Relaxed structures: Ti2Te

Films of Ti2Te were cut with (001), (100), (110) or (101) faces. Each has the bulk's composition, and bare surfaces. The in-plane lattice was held at the bulk's, and all atoms relaxed.

Ti2Te (I4/mmm), relaxed in r2SCAN:
{"group": "I4/mmm", "cell": {"a": 3.536, "c": 8.754}, "sites": [["Te", "2a", 0, 0, 0], ["Ti", "4e", 0, 0, 0.3321]]}

Ti2Te (I4/mmm), relaxed in PBEsol:
{"group": "I4/mmm", "cell": {"a": 3.492, "c": 8.705}, "sites": [["Te", "2a", 0, 0, 0], ["Ti", "4e", 0, 0, 0.3311]]}

The (001) surface of Ti2Te (I4/mmm), 13.1 Å film, relaxed in r2SCAN:
9
Lattice="3.5357 0 0 0 3.5357 0 0 0 24.6557" pbc="T T F"
Ti 0 0 6.614
Te 1.768 1.768 7.942
Ti 0 0 9.378
Ti 1.768 1.768 10.888
Te 0 0 12.328
Ti 1.768 1.768 13.767
Ti 0 0 15.278
Te 1.768 1.768 16.714
Ti 0 0 18.042

The (001) surface of Ti2Te (I4/mmm), 13.1 Å film, relaxed in PBEsol:
9
Lattice="3.4923 0 0 0 3.4923 0 0 0 24.6557" pbc="T T F"
Ti 0 0 6.635
Te 1.746 1.746 7.974
Ti 0 0 9.412
Ti 1.746 1.746 10.88
Te 0 0 12.328
Ti 1.746 1.746 13.776
Ti 0 0 15.244
Te 1.746 1.746 16.682
Ti 0 0 18.02

The (100) surface of Ti2Te (I4/mmm), 8.7 Å film, relaxed in r2SCAN:
15
Lattice="8.7545 0 0 0 3.5357 0 0 0 19.9837" pbc="T T F"
Te 4.377 1.768 6.452
Ti 1.475 1.768 6.587
Ti 7.28 1.768 6.587
Te 0 0 8.194
Ti 2.894 0 8.215
Ti 5.86 0 8.215
Ti 1.432 1.768 9.992
Te 4.377 1.768 9.992
Ti 7.322 1.768 9.992
Te 0 0 11.789
Ti 2.894 0 11.769
Ti 5.86 0 11.769
Ti 1.475 1.768 13.396
Ti 7.28 1.768 13.396
Te 4.377 1.768 13.532

The (100) surface of Ti2Te (I4/mmm), 8.7 Å film, relaxed in PBEsol:
15
Lattice="8.7047 0 0 0 3.4923 0 0 0 19.9837" pbc="T T F"
Te 4.352 1.746 6.489
Ti 1.471 1.746 6.626
Ti 7.234 1.746 6.626
Te 0 0 8.221
Ti 2.873 0 8.238
Ti 5.832 0 8.238
Ti 1.435 1.746 9.992
Te 4.352 1.746 9.992
Ti 7.27 1.746 9.992
Ti 2.873 0 11.746
Ti 5.832 0 11.746
Te 0 0 11.762
Ti 1.471 1.746 13.358
Ti 7.234 1.746 13.358
Te 4.352 1.746 13.494

The (110) surface of Ti2Te (I4/mmm), 12.3 Å film, relaxed in r2SCAN:
15
Lattice="5.0409 -0.0154 0 -2.4667 4.3495 0 0 0 22.8765" pbc="T T F"
Te -1.233 2.175 6.132
Ti 1.277 0.724 6.618
Ti 1.297 3.61 6.618
Ti 2.552 1.447 8.897
Ti 0.022 2.887 8.897
Te 0 0 8.964
Ti 1.282 0.727 11.438
Te -1.233 2.175 11.438
Ti 1.292 3.607 11.438
Te 0 0 13.912
Ti 2.552 1.447 13.98
Ti 0.022 2.887 13.98
Ti 1.277 0.724 16.259
Ti 1.297 3.61 16.259
Te -1.233 2.175 16.744

The (110) surface of Ti2Te (I4/mmm), 12.3 Å film, relaxed in PBEsol:
15
Lattice="5.0041 -0.0009 0 -2.4364 4.2961 0 0 0 22.8765" pbc="T T F"
Te -1.218 2.148 6.202
Ti 1.273 0.722 6.684
Ti 1.295 3.573 6.684
Ti 2.531 1.435 8.922
Ti 0.037 2.86 8.922
Te 0 0 9.005
Ti 1.287 0.73 11.438
Te -1.218 2.148 11.438
Ti 1.281 3.565 11.438
Te 0 0 13.872
Ti 2.531 1.435 13.954
Ti 0.037 2.86 13.954
Ti 1.273 0.722 16.193
Ti 1.295 3.573 16.193
Te -1.218 2.148 16.675

The (101) surface of Ti2Te (I4/mmm), 13.0 Å film, relaxed in r2SCAN:
12
Lattice="5.0409 -0.0101 0 -1.2334 3.3136 0 0 0 24.8665" pbc="T T F"
Ti 0.061 1.909 6.717
Te 2.548 2.835 7.445
Ti 1.295 0.482 8.639
Ti 3.871 1.441 9.688
Te 1.372 2.397 10.801
Ti 0.093 0.035 11.883
Ti 2.626 0.978 12.984
Te 0.114 1.929 14.065
Ti 2.656 2.875 15.179
Ti 1.424 0.53 16.228
Te 3.978 1.481 17.421
Ti 1.425 2.417 18.15

The (101) surface of Ti2Te (I4/mmm), 13.0 Å film, relaxed in PBEsol:
12
Lattice="5.0041 -0.0006 0 -1.2182 3.273 0 0 0 24.8665" pbc="T T F"
Ti 0.04 1.878 6.769
Te 2.518 2.8 7.516
Ti 1.265 0.471 8.674
Ti 3.844 1.431 9.718
Te 1.359 2.369 10.82
Ti 0.082 0.031 11.885
Ti 2.619 0.975 12.982
Te 0.124 1.909 14.046
Ti 2.643 2.847 15.149
Ti 1.436 0.535 16.192
Te 3.97 1.477 17.351
Ti 1.443 2.4 18.097
